Cubic V6Ni16Si7 from first principles

The starting structure is Materials Project mp-636953.

VASP relaxed the atoms and the lattice in PBE, with PBE PAW potentials (Si, V_pv, Ni_pv), a 520 eV cutoff, Gaussian smearing of 0.1 eV and 4×4×4 k-points along the computed cell's own vectors. The spins are collinear and spin–orbit coupling is left out, so no moment has an orbital part. An atom's moment is the part within a sphere round it, so the atoms' moments needn't add up to the cell's. In a test, such moments on V to Ni lay typically 0.2 to 0.4 μB from measured ordered moments. In a test, a search of spin orders like the one below ended with antiparallel spins for three in four known antiferromagnets, and with parallel ones for seven in eight ferromagnets.

Computing times, on virtual CPUs of a shared Intel Xeon server
Method | k-points | Work | Runs | Total CPU time
PBE (VASP) | 4×4×4 | 1 cell of 29 atoms, relaxed | 4 | 5.3 h
A total includes any relaxation, mostly from another method's geometry, and further runs for band edges, spin states, other properties or references, whose cells and meshes can differ.

The PBE formation energy is against the pure elements, each relaxed by the same method, and has no fitted corrections. In a test on known compounds, such values lay typically 0.05 eV per atom from measured enthalpies, and over 0.18 in one case of ten. It doesn't show whether the crystal is stable against other compounds.

Net spin moment of the 29-atom cell: PBE gives 6.92 μB
Formation energy: PBE gives −0.468 eV/atom
Volume: PBE gives 11.60 Å³ per atom

In PBE the state given has parallel spins, and no gap or one of under 0.1 eV. Its spins started with sizes of 2.5 μB on V and 1.5 μB on Ni. The crystal was first relaxed from a start with parallel spins, and two other patterns of signs were then tried at that geometry. The first state is the one given. The nearest other had antiparallel spins that cancel, and lay 5 meV per atom of V above it. So small a difference leaves the true order open. The relaxation kept the symmetry of the atoms and their starting spins. Any distortions of under 0.02 Å were then averaged out.

The crystal is cubic (Fm-3m). Its 29-atom cell in POSCAR format:
V6Ni16Si7
1.0
0 5.5206 5.5206
5.5206 0 5.5206
5.5206 5.5206 0
Si V Ni
7 6 16
Direct
0 0 0.5
0.5 0.5 0.5
0 0.5 0
0.5 0.5 0
0.5 0 0
0.5 0 0.5
0 0.5 0.5
0.1896 0.1896 0.8104
0.8104 0.1896 0.8104
0.1896 0.8104 0.8104
0.1896 0.8104 0.1896
0.8104 0.1896 0.1896
0.8104 0.8104 0.1896
0.834 0.834 0.498
0.8515 0.3828 0.3828
0.6172 0.6172 0.1485
0.834 0.834 0.834
0.498 0.834 0.834
0.3828 0.8515 0.3828
0.3828 0.3828 0.3828
0.166 0.166 0.502
0.6172 0.1485 0.6172
0.1485 0.6172 0.6172
0.6172 0.6172 0.6172
0.166 0.502 0.166
0.3828 0.3828 0.8515
0.502 0.166 0.166
0.834 0.498 0.834
0.166 0.166 0.166

Spin moments in μB, in the same order of atoms:
PBE: −0.02 −0.01 −0.02 −0.02 −0.02 −0.02 −0.02 0.88 0.88 0.88 0.88 0.88 0.88 0.16 0.01 0.01 0.16 0.16 0.01 0.01 0.16 0.01 0.01 0.01 0.16 0.01 0.16 0.16 0.16